Relaxed structures from a DFT study of Sr on Zr's site in ZrO2 (Pca21)

They can include metastable forms and reference structures, such as a clean host or a free molecule. Learned potentials proposed many of the starting structures, and made any amorphous part.

A periodic cell (O128SrZr63, charge -2), relaxed in r2SCAN:
192
Lattice="0 10.1442 10.1948 0 10.1442 -10.1948 -10.5722 10.1442 0" pbc="T T T"
O -3.879 15.044 -8.903
O -6.504 15.401 -8.921
O -1.371 10.2 -8.804
O -9.087 20.015 -8.808
O -1.895 12.994 -8.41
O -7.187 18.068 -8.357
Zr -2.804 11.303 -7.663
Zr -5.442 14.037 -7.658
Zr -8.088 16.401 -7.652
Zr -0.164 8.958 -7.636
O -4.068 15.029 -6.363
O -6.706 15.403 -6.369
O -1.417 10.353 -6.32
O -9.356 20.082 -6.31
O -0.714 7.956 -5.802
O -3.339 12.334 -5.812
O -5.981 13.024 -5.839
O -8.628 17.403 -5.811
O -3.354 17.41 -5.821
O -5.995 18.1 -5.805
O -0.703 13.069 -5.739
O -8.566 22.422 -5.657
Zr -2.476 8.968 -5.091
Zr -5.117 11.334 -5.103
Zr -7.754 14.031 -5.103
Zr -2.487 14.031 -5.083
Zr -10.403 16.401 -5.11
Zr -5.124 16.405 -5.1
Zr -7.775 19.108 -5.085
Zr -10.401 21.486 -5.091
O -1.234 5.277 -3.845
O -3.855 9.967 -3.819
O -6.493 10.322 -3.827
O -1.21 10.345 -3.798
O -3.86 15.039 -3.815
O -9.126 15.055 -3.838
O -6.498 15.417 -3.819
O -1.215 15.405 -3.812
O -9.15 20.098 -3.789
O -3.86 20.097 -3.815
O -6.506 20.488 -3.81
O -9.145 25.181 -3.799
O -1.94 7.984 -3.252
O -4.565 12.339 -3.276
O -7.176 13.018 -3.323
O -9.874 17.415 -3.274
O -4.582 17.413 -3.268
O -7.231 18.114 -3.256
O -1.923 18.071 -3.31
O -1.949 13.046 -3.237
O -9.883 22.472 -3.219
O -7.227 23.202 -3.225
Zr -0.179 3.912 -2.576
Zr -2.821 6.283 -2.573
Zr -8.091 11.325 -2.556
Zr -5.441 14.035 -2.556
Zr -8.096 16.405 -2.554
Zr -2.8 16.404 -2.554
Zr -5.446 8.977 -2.546
Zr -0.155 8.972 -2.539
Zr -2.797 11.331 -2.547
Zr -0.162 14.043 -2.541
Zr -5.455 19.11 -2.545
Zr -8.096 21.484 -2.549
O -1.44 5.432 -1.287
O -4.055 9.966 -1.272
O -6.658 10.375 -1.267
O -1.42 10.352 -1.263
O -4.057 15.031 -1.274
O -9.359 15.083 -1.294
O -6.703 15.421 -1.279
O -1.425 15.409 -1.269
O -9.355 20.117 -1.263
O -4.128 20.117 -1.263
O -1.554 20.336 -1.349
O -6.733 20.482 -1.266
O -9.356 25.167 -1.261
O -8.509 12.439 -0.861
O -0.809 3.129 -0.848
O -3.376 7.296 -0.729
O -6.003 7.964 -0.736
O -0.688 8.01 -0.682
O -3.329 12.325 -0.711
O -0.7 13.039 -0.707
O -5.92 13.078 -0.702
O -8.646 17.425 -0.725
O -3.364 17.396 -0.734
O -6 18.101 -0.711
O -0.694 18.085 -0.709
O -8.63 22.478 -0.703
O -3.353 22.478 -0.722
O -5.988 23.187 -0.716
O -8.609 27.5 -0.661
Zr -2.477 3.933 -0.034
Zr -5.132 6.275 0.002
Zr -7.78 8.99 -0.006
Zr -2.48 8.973 -0.004
Zr -5.122 11.34 -0.002
Sr -10.478 11.393 0.037
Zr -7.759 14.045 -0.016
Zr -2.479 14.034 -0.006
Zr -10.427 16.407 -0.014
Zr -5.124 16.396 -0.007
Zr -7.776 19.111 -0.004
Zr -2.507 19.088 0.019
Zr -10.412 21.478 -0.002
Zr -5.137 21.481 -0.001
Zr -7.765 24.185 -0.005
Zr -10.409 26.546 0.017
O -1.246 5.28 1.275
O -3.859 9.96 1.28
O -6.49 10.325 1.281
O -1.219 10.342 1.281
O -9.167 15.017 1.275
O -3.872 15.017 1.273
O -6.506 15.425 1.289
O -1.216 15.37 1.273
O -9.158 20.097 1.273
O -3.925 20.081 1.275
O -6.526 20.484 1.281
O -9.14 25.154 1.287
O -4.57 7.271 1.823
O -1.943 7.965 1.831
O -4.577 12.33 1.844
O -7.208 13.015 1.809
O -1.94 13.021 1.828
O -9.87 17.398 1.837
O -4.586 17.401 1.827
O -1.916 17.998 1.813
O -7.236 18.102 1.834
O -9.866 22.471 1.827
O -4.569 22.478 1.828
O -7.215 23.17 1.821
O -9.873 27.516 1.864
O -9.807 12.357 2.177
Zr -2.811 6.26 2.545
Zr -5.452 8.961 2.547
Zr -0.165 8.961 2.536
Zr -2.807 11.326 2.546
Zr -5.465 14.027 2.541
Zr -0.158 14.029 2.543
Zr -8.103 16.391 2.546
Zr -2.812 16.375 2.549
Zr -5.463 19.102 2.538
Zr -8.094 21.472 2.537
Zr -0.18 3.902 2.582
Zr -8.094 11.317 2.588
O -1.435 5.27 3.839
O -4.066 9.953 3.831
O -6.699 10.318 3.844
O -1.425 10.327 3.821
O -9.348 15.03 3.85
O -4.082 15.02 3.829
O -6.717 15.404 3.83
O -1.423 15.4 3.817
O -9.354 20.104 3.805
O -4.066 20.095 3.826
O -6.711 20.48 3.826
O -9.357 25.169 3.827
O -0.702 7.953 4.364
O -3.354 12.326 4.375
O -5.991 13.029 4.379
O -0.714 13.028 4.358
O -8.638 17.407 4.38
O -3.348 17.402 4.387
O -5.996 18.098 4.37
O -8.633 22.487 4.353
Zr -2.472 8.96 5.097
Zr -5.124 11.325 5.093
Zr -7.765 14.038 5.121
Zr -2.487 14.03 5.083
Zr -10.409 16.409 5.114
Zr -5.13 16.401 5.087
Zr -7.771 19.11 5.092
Zr -10.409 21.473 5.083
O -9.157 20.122 6.324
O -1.211 10.337 6.36
O -3.871 15.031 6.371
O -6.502 15.414 6.381
O -4.6 12.336 6.92
O -1.952 13.02 6.872
O -9.863 17.407 6.939
O -4.594 17.423 6.91
O -7.229 18.107 6.925
O -9.86 22.499 6.891
Zr -2.814 11.327 7.644
Zr -5.445 14.041 7.646
Zr -0.154 8.98 7.665
Zr -8.093 16.418 7.668
O -9.21 19.964 8.836
O -4.067 15.051 8.922
O -6.702 15.41 8.926

A periodic cell (O128SrZr63), relaxed in r2SCAN:
192
Lattice="0 10.1442 10.1948 0 10.1442 -10.1948 -10.5722 10.1442 0" pbc="T T T"
O -3.878 15.032 -8.911
O -6.517 15.392 -8.929
O -1.341 10.221 -8.841
O -9.082 20.028 -8.825
O -1.896 12.992 -8.419
O -7.201 18.062 -8.362
Zr -0.163 8.961 -7.652
Zr -2.798 11.3 -7.684
Zr -5.449 14.033 -7.67
Zr -8.102 16.394 -7.658
O -4.078 15.027 -6.37
O -6.714 15.411 -6.377
O -1.425 10.345 -6.34
O -9.367 20.103 -6.332
O -5.993 13.033 -5.854
O -0.716 7.957 -5.803
O -3.352 12.33 -5.837
O -0.725 13.047 -5.778
O -8.644 17.403 -5.814
O -3.37 17.411 -5.822
O -6.013 18.104 -5.804
O -8.601 22.437 -5.699
Zr -2.484 8.959 -5.107
Zr -5.111 11.343 -5.144
Zr -7.773 14.032 -5.126
Zr -2.502 14.022 -5.098
Zr -10.414 16.402 -5.112
Zr -5.129 16.412 -5.125
Zr -7.794 19.111 -5.093
Zr -10.419 21.477 -5.093
O -1.246 5.271 -3.852
O -6.491 10.299 -3.871
O -3.872 9.964 -3.832
O -1.234 10.343 -3.811
O -9.138 15.04 -3.821
O -3.894 15.024 -3.828
O -6.516 15.417 -3.835
O -1.241 15.385 -3.809
O -9.169 20.093 -3.802
O -3.86 20.094 -3.821
O -6.517 20.471 -3.817
O -9.163 25.172 -3.791
O -7.169 13 -3.367
O -1.948 7.976 -3.258
O -4.59 12.341 -3.305
O -1.969 13.027 -3.261
O -9.883 17.398 -3.252
O -4.596 17.4 -3.271
O -7.247 18.095 -3.262
O -1.923 18.057 -3.309
O -9.9 22.467 -3.234
O -7.236 23.18 -3.246
Zr -7.999 11.222 -2.693
Zr -5.46 14.062 -2.653
Zr -0.196 3.905 -2.589
Zr -2.816 6.261 -2.579
Zr -5.437 8.925 -2.569
Zr -0.173 8.977 -2.562
Zr -2.824 11.323 -2.568
Zr -8.111 16.407 -2.553
Zr -2.816 16.401 -2.566
Zr -5.466 19.106 -2.552
Zr -8.11 21.478 -2.553
Zr -0.185 14.027 -2.535
O -1.542 20.341 -1.351
O -1.417 5.413 -1.295
O -4.017 9.897 -1.284
O -6.612 10.288 -1.315
O -1.439 10.36 -1.27
O -4.126 14.977 -1.273
O -6.69 15.381 -1.274
O -1.465 15.396 -1.269
O -9.367 20.093 -1.269
O -4.128 20.102 -1.273
O -6.745 20.474 -1.277
O -9.385 25.162 -1.256
O -9.346 14.995 -1.229
O -0.804 3.096 -0.862
O -7.815 12.449 -0.83
O -3.529 12.373 -0.764
O -6.361 12.813 -0.777
O -3.361 7.257 -0.723
O -5.992 7.934 -0.737
O -0.684 8.012 -0.697
O -0.779 13.004 -0.724
O -8.637 17.372 -0.703
O -3.359 17.378 -0.744
O -6.018 18.096 -0.721
O -0.687 18.097 -0.712
O -8.668 22.479 -0.722
O -3.353 22.472 -0.733
O -6.013 23.173 -0.727
O -8.626 27.512 -0.685
Zr -2.471 3.921 -0.036
Zr -5.133 6.246 -0.003
Zr -2.465 8.935 -0.015
Zr -7.777 8.962 -0.013
Zr -5.076 11.165 0.014
Sr -10.433 11.391 0.003
Zr -2.513 14.027 -0.007
Zr -10.452 16.428 -0.002
Zr -5.104 16.423 -0.022
Zr -7.79 19.114 -0.01
Zr -2.5 19.095 0.01
Zr -10.427 21.466 -0.008
Zr -5.14 21.479 -0.014
Zr -7.783 24.178 -0.01
Zr -10.427 26.54 0.014
Zr -7.801 14.3 0.145
O -1.244 5.275 1.278
O -3.88 9.928 1.268
O -6.506 10.319 1.28
O -1.244 10.341 1.279
O -3.889 15.018 1.271
O -9.194 15.119 1.348
O -1.237 15.366 1.263
O -6.512 15.466 1.294
O -9.168 20.109 1.263
O -3.914 20.085 1.264
O -6.534 20.483 1.26
O -9.159 25.155 1.284
O -4.587 7.253 1.833
O -1.95 7.956 1.822
O -4.598 12.323 1.782
O -1.961 13.015 1.816
O -7.21 13.078 1.829
O -9.883 17.444 1.836
O -4.586 17.41 1.803
O -1.923 18.014 1.809
O -7.252 18.128 1.844
O -9.881 22.474 1.819
O -4.576 22.472 1.819
O -7.231 23.17 1.818
O -9.881 27.517 1.848
O -9.75 12.441 2.048
Zr -2.823 6.255 2.541
Zr -0.183 8.981 2.54
Zr -2.821 11.325 2.547
Zr -0.17 14.028 2.535
Zr -2.817 16.382 2.541
Zr -5.456 19.113 2.517
Zr -8.106 21.474 2.528
Zr -0.2 3.906 2.596
Zr -5.474 8.933 2.566
Zr -8.096 11.334 2.581
Zr -5.457 14.005 2.564
Zr -8.118 16.471 2.624
O -1.459 5.27 3.848
O -4.075 9.952 3.823
O -6.712 10.318 3.841
O -1.434 10.344 3.83
O -4.084 15.022 3.827
O -6.73 15.4 3.833
O -1.429 15.398 3.808
O -9.365 20.112 3.798
O -4.067 20.09 3.811
O -6.705 20.485 3.801
O -9.366 25.164 3.827
O -9.378 15.044 3.876
O -3.376 12.34 4.34
O -6.01 18.078 4.339
O -0.716 7.954 4.362
O -6.001 13.02 4.377
O -0.706 13.026 4.365
O -8.667 17.412 4.405
O -3.36 17.399 4.375
O -8.642 22.471 4.378
Zr -2.476 8.957 5.096
Zr -5.133 11.316 5.095
Zr -7.786 14.037 5.119
Zr -2.491 14.03 5.073
Zr -10.449 16.406 5.134
Zr -5.136 16.383 5.082
Zr -7.757 19.102 5.051
Zr -10.42 21.474 5.096
O -9.148 20.086 6.292
O -1.196 10.316 6.362
O -3.871 15.009 6.364
O -6.511 15.401 6.377
O -1.921 12.992 6.841
O -4.594 12.326 6.911
O -4.587 17.386 6.902
O -7.224 18.095 6.901
O -9.878 17.399 6.951
O -9.802 22.458 7.014
Zr -2.81 11.32 7.644
Zr -5.454 14.027 7.64
Zr -0.147 8.976 7.671
Zr -8.102 16.405 7.658
O -9.161 20.046 8.812
O -4.064 15.03 8.913
O -6.719 15.396 8.921

A periodic cell (O128SrZr63, charge +2), relaxed in r2SCAN:
192
Lattice="0 10.1442 10.1948 0 10.1442 -10.1948 -10.5722 10.1442 0" pbc="T T T"
O -3.902 15.071 -8.86
O -6.505 15.396 -8.902
O -9.141 20.068 -8.854
O -1.384 10.183 -8.799
O -1.787 12.924 -8.554
O -7.203 18.088 -8.378
Zr -2.798 11.292 -7.657
Zr -8.077 16.404 -7.653
Zr -0.161 8.953 -7.646
Zr -5.461 14.034 -7.629
O -6.709 15.399 -6.353
O -1.416 10.347 -6.32
O -4.08 15.036 -6.346
O -9.346 20.095 -6.338
O -3.358 12.349 -5.854
O -0.717 7.966 -5.814
O -5.995 13.015 -5.831
O -0.725 13.037 -5.792
O -8.625 17.413 -5.804
O -3.364 17.413 -5.804
O -6.002 18.104 -5.816
O -8.587 22.431 -5.684
Zr -10.39 16.44 -5.152
Zr -2.487 8.963 -5.085
Zr -5.102 11.328 -5.11
Zr -7.752 14.01 -5.109
Zr -2.498 14.03 -5.072
Zr -5.133 16.409 -5.09
Zr -7.768 19.139 -5.119
Zr -10.412 21.475 -5.08
O -1.278 5.347 -3.881
O -3.872 9.958 -3.819
O -6.513 10.319 -3.848
O -1.222 10.322 -3.798
O -9.16 15.02 -3.808
O -3.88 15.023 -3.801
O -6.516 15.399 -3.806
O -1.223 15.382 -3.799
O -9.158 20.074 -3.802
O -3.875 20.065 -3.826
O -6.511 20.472 -3.812
O -9.15 25.173 -3.778
O -4.577 12.328 -3.273
O -7.21 13.004 -3.298
O -1.947 13.017 -3.256
O -9.853 17.375 -3.272
O -4.596 17.395 -3.252
O -7.218 18.11 -3.285
O -1.918 18.059 -3.316
O -1.948 7.948 -3.245
O -9.885 22.455 -3.222
O -7.224 23.181 -3.209
Zr -0.229 3.918 -2.866
Zr -8.079 11.242 -2.671
Zr -0.169 8.947 -2.567
Zr -5.455 8.961 -2.555
Zr -2.797 16.384 -2.559
Zr -8.035 16.464 -2.617
Zr -2.815 6.247 -2.519
Zr -2.798 11.322 -2.537
Zr -5.455 14.02 -2.544
Zr -0.163 14.026 -2.523
Zr -5.439 19.115 -2.544
Zr -8.103 21.463 -2.547
O -1.364 4.89 -1.283
O -4.064 9.929 -1.271
O -1.417 10.296 -1.262
O -6.707 10.413 -1.282
O -1.433 15.396 -1.255
O -9.359 20.041 -1.258
O -4.121 20.139 -1.269
O -1.558 20.335 -1.35
O -6.742 20.454 -1.268
O -4.064 14.999 -1.25
O -6.68 15.444 -1.249
O -9.362 25.166 -1.241
O -9.335 14.919 -1.139
O -8.669 12.663 -0.867
O -9.83 13.526 -0.899
O -0.739 7.877 -0.754
O -3.359 17.402 -0.758
O -3.173 22.484 -0.752
O -3.319 7.205 -0.685
O -5.996 7.996 -0.734
O -3.358 12.314 -0.709
O -6.03 13.027 -0.693
O -0.716 13.006 -0.705
O -8.664 17.261 -0.741
O -6.019 18.088 -0.727
O -0.692 18.095 -0.707
O -8.629 22.45 -0.699
O -5.952 23.173 -0.706
O -8.625 27.544 -0.688
Zr -5.179 6.303 0.016
Zr -7.815 9.012 -0.008
Zr -2.498 8.958 -0.005
Zr -5.116 11.307 -0.003
Zr -2.473 14.022 0.018
Zr -5.06 16.427 -0.01
Zr -7.776 19.07 -0.014
Zr -2.502 19.074 0.022
Zr -10.404 21.457 -0.007
Zr -5.139 21.466 0.005
Zr -7.77 24.169 0.003
Zr -10.412 26.542 0.023
Sr -0.055 1.278 0.074
Zr -2.653 3.943 0.103
Zr -10.454 16.472 0.15
Zr -7.531 14.189 0.199
O -1.267 5.255 1.294
O -3.874 9.945 1.268
O -6.519 10.345 1.272
O -1.234 10.324 1.267
O -3.835 15.023 1.309
O -9.102 15.068 1.343
O -1.188 15.354 1.279
O -9.153 20.078 1.267
O -3.917 20.101 1.274
O -6.522 20.464 1.251
O -9.128 25.148 1.298
O -6.41 15.448 1.359
O -4.574 7.284 1.834
O -1.914 7.946 1.807
O -4.56 12.325 1.826
O -9.863 17.424 1.85
O -4.546 17.432 1.798
O -1.893 17.988 1.788
O -7.233 18.091 1.825
O -9.87 22.447 1.848
O -4.494 22.544 1.757
O -7.198 23.151 1.828
O -7.137 13.032 1.861
O -1.922 13.017 1.875
O -9.86 27.518 1.869
O -9.741 12.428 2.082
Zr -5.465 8.97 2.545
Zr -2.811 11.316 2.533
Zr -5.448 19.102 2.53
Zr -8.091 21.458 2.529
Zr -0.155 3.908 2.624
Zr -2.818 6.3 2.596
Zr -0.17 9.002 2.552
Zr -8.109 11.316 2.584
Zr -5.385 13.995 2.63
Zr -0.137 14.026 2.557
Zr -8.067 16.421 2.644
Zr -2.787 16.389 2.557
O -4.049 9.954 3.823
O -6.686 10.341 3.835
O -1.403 10.352 3.818
O -1.416 15.395 3.809
O -9.337 20.092 3.8
O -4.057 20.097 3.816
O -6.693 20.473 3.808
O -9.339 25.174 3.84
O -1.448 5.264 3.856
O -9.359 15.042 3.889
O -4.063 15.04 3.873
O -6.706 15.387 3.869
O -0.713 7.951 4.348
O -3.354 12.338 4.36
O -5.968 13.032 4.431
O -8.651 17.407 4.403
O -3.356 17.408 4.387
O -6 18.074 4.35
O -8.634 22.462 4.376
O -0.672 13.088 4.485
Zr -2.459 8.955 5.098
Zr -5.124 11.306 5.101
Zr -2.519 14.045 5.055
Zr -10.433 16.411 5.149
Zr -5.125 16.407 5.129
Zr -7.751 19.097 5.065
Zr -10.414 21.453 5.068
Zr -7.772 14.025 5.151
O -9.159 20.088 6.301
O -1.219 10.329 6.36
O -3.854 15.011 6.414
O -6.498 15.407 6.407
O -4.576 12.32 6.931
O -1.911 13.009 6.901
O -7.209 18.098 6.911
O -9.872 22.439 6.941
O -9.866 17.408 6.951
O -4.554 17.396 6.957
Zr -2.827 11.28 7.608
Zr -0.157 8.972 7.685
Zr -5.451 14.027 7.656
Zr -8.098 16.41 7.675
O -9.242 20.095 8.838
O -6.723 15.404 8.949
O -4.111 15.052 8.964

A periodic cell (O128SrZr63, charge -1, atomic moments summing to 0.9 μB), relaxed in r2SCAN:
192
Lattice="0 10.1442 10.1948 0 10.1442 -10.1948 -10.5722 10.1442 0" pbc="T T T"
O -3.902 15.06 -8.877
O -6.513 15.398 -8.92
O -1.374 10.213 -8.823
O -9.114 20.043 -8.838
O -1.905 12.987 -8.405
O -7.2 18.074 -8.367
Zr -0.171 8.967 -7.654
Zr -2.816 11.286 -7.662
Zr -8.095 16.4 -7.659
Zr -5.457 14.034 -7.647
O -4.076 15.03 -6.355
O -6.711 15.4 -6.372
O -1.422 10.348 -6.329
O -9.359 20.081 -6.326
O -0.721 7.957 -5.818
O -3.35 12.33 -5.82
O -5.987 13.015 -5.844
O -8.632 17.402 -5.818
O -3.359 17.411 -5.814
O -6 18.099 -5.812
O -0.71 13.064 -5.743
O -8.575 22.422 -5.667
Zr -2.48 8.961 -5.097
Zr -5.118 11.325 -5.101
Zr -7.749 14.02 -5.116
Zr -2.495 14.025 -5.078
Zr -10.405 16.416 -5.133
Zr -5.131 16.405 -5.095
Zr -7.778 19.111 -5.095
Zr -10.406 21.48 -5.095
O -9.135 15.038 -3.855
O -1.229 5.289 -3.836
O -3.861 9.954 -3.821
O -6.498 10.318 -3.829
O -1.215 10.328 -3.803
O -3.866 15.034 -3.809
O -6.507 15.411 -3.823
O -1.219 15.399 -3.804
O -9.156 20.091 -3.797
O -3.872 20.084 -3.828
O -6.512 20.487 -3.816
O -9.15 25.175 -3.802
O -1.945 7.959 -3.262
O -4.567 12.327 -3.274
O -7.184 13.014 -3.328
O -9.869 17.404 -3.29
O -4.588 17.405 -3.263
O -7.233 18.115 -3.261
O -1.927 18.071 -3.312
O -1.953 13.033 -3.238
O -9.887 22.463 -3.223
O -7.23 23.193 -3.226
Zr -0.119 3.93 -2.675
Zr -2.843 6.276 -2.571
Zr -5.452 8.974 -2.553
Zr -8.085 11.316 -2.556
Zr -5.441 14.03 -2.557
Zr -8.089 16.406 -2.557
Zr -2.802 16.401 -2.551
Zr -8.104 21.475 -2.555
Zr -0.158 8.954 -2.55
Zr -2.797 11.319 -2.545
Zr -0.167 14.034 -2.541
Zr -5.461 19.105 -2.549
O -1.547 20.351 -1.36
O -4.054 9.943 -1.272
O -1.419 10.318 -1.265
O -6.661 10.367 -1.274
O -4.057 15.021 -1.269
O -9.349 15.088 -1.324
O -6.697 15.418 -1.282
O -1.429 15.402 -1.263
O -9.365 20.097 -1.265
O -4.125 20.12 -1.275
O -6.737 20.475 -1.269
O -9.362 25.163 -1.262
O -1.435 5.282 -1.244
O -8.523 12.447 -0.869
O -0.745 3.337 -0.752
O -3.354 7.249 -0.728
O -0.718 7.926 -0.725
O -6 7.965 -0.74
O -3.328 12.31 -0.709
O -0.706 13.025 -0.71
O -5.924 13.067 -0.707
O -8.645 17.415 -0.722
O -3.366 17.395 -0.734
O -6.001 18.099 -0.711
O -0.701 18.085 -0.715
O -8.631 22.467 -0.704
O -3.296 22.46 -0.718
O -5.977 23.177 -0.715
O -8.616 27.503 -0.67
Zr -5.159 6.284 0.005
Zr -7.794 8.994 -0.01
Zr -2.484 8.96 -0.006
Zr -5.121 11.331 -0.003
Sr -10.505 11.44 0.018
Zr -7.748 14.041 -0.02
Zr -2.482 14.027 -0.003
Zr -10.406 16.377 0.01
Zr -5.122 16.393 -0.007
Zr -7.778 19.103 -0.007
Zr -2.506 19.091 0.007
Zr -10.414 21.47 -0.005
Zr -5.144 21.462 -0.005
Zr -7.773 24.175 -0.005
Zr -10.415 26.542 0.013
Zr -2.601 3.911 0.059
O -1.269 5.291 1.3
O -3.862 9.955 1.272
O -6.5 10.326 1.275
O -1.22 10.327 1.269
O -9.164 15.012 1.269
O -3.87 15.012 1.277
O -6.505 15.422 1.288
O -1.217 15.367 1.278
O -9.158 20.091 1.271
O -3.932 20.076 1.271
O -6.525 20.483 1.276
O -9.146 25.151 1.282
O -4.574 7.28 1.817
O -1.945 7.971 1.832
O -4.577 12.323 1.844
O -7.208 13.016 1.806
O -1.939 13.014 1.837
O -9.867 17.392 1.829
O -4.588 17.392 1.832
O -1.923 18.005 1.808
O -7.238 18.101 1.836
O -9.872 22.462 1.831
O -4.554 22.501 1.794
O -7.219 23.166 1.825
O -9.876 27.521 1.856
O -9.816 12.369 2.161
Zr -5.46 8.964 2.542
Zr -0.163 8.956 2.533
Zr -2.809 11.318 2.541
Zr -5.463 14.023 2.54
Zr -0.159 14.024 2.546
Zr -8.096 16.387 2.548
Zr -2.81 16.374 2.548
Zr -5.465 19.092 2.537
Zr -8.096 21.464 2.535
Zr -0.189 3.908 2.591
Zr -2.809 6.277 2.564
Zr -8.103 11.323 2.579
O -4.066 9.953 3.822
O -6.703 10.321 3.837
O -1.416 10.329 3.812
O -9.352 15.03 3.846
O -4.079 15.009 3.836
O -6.715 15.399 3.829
O -1.428 15.393 3.824
O -9.352 20.093 3.8
O -4.068 20.09 3.823
O -6.712 20.472 3.824
O -9.358 25.171 3.818
O -1.443 5.268 3.856
O -0.705 7.949 4.358
O -3.344 12.317 4.386
O -5.991 13.027 4.38
O -0.704 13.036 4.389
O -8.64 17.402 4.377
O -3.352 17.394 4.388
O -5.995 18.091 4.375
O -8.64 22.478 4.355
Zr -2.471 8.958 5.091
Zr -5.131 11.319 5.086
Zr -7.769 14.032 5.119
Zr -2.488 14.02 5.091
Zr -10.415 16.405 5.118
Zr -5.131 16.39 5.083
Zr -7.773 19.103 5.09
Zr -10.411 21.455 5.069
O -1.219 10.336 6.35
O -9.159 20.122 6.32
O -3.866 15.024 6.382
O -6.504 15.409 6.379
O -4.592 12.334 6.92
O -1.924 13.027 6.917
O -9.863 17.406 6.935
O -4.582 17.401 6.926
O -7.223 18.1 6.922
O -9.874 22.481 6.91
Zr -2.819 11.311 7.614
Zr -5.457 14.034 7.644
Zr -0.155 8.979 7.663
Zr -8.099 16.411 7.665
O -9.223 19.981 8.836
O -4.093 15.039 8.942
O -6.716 15.402 8.928
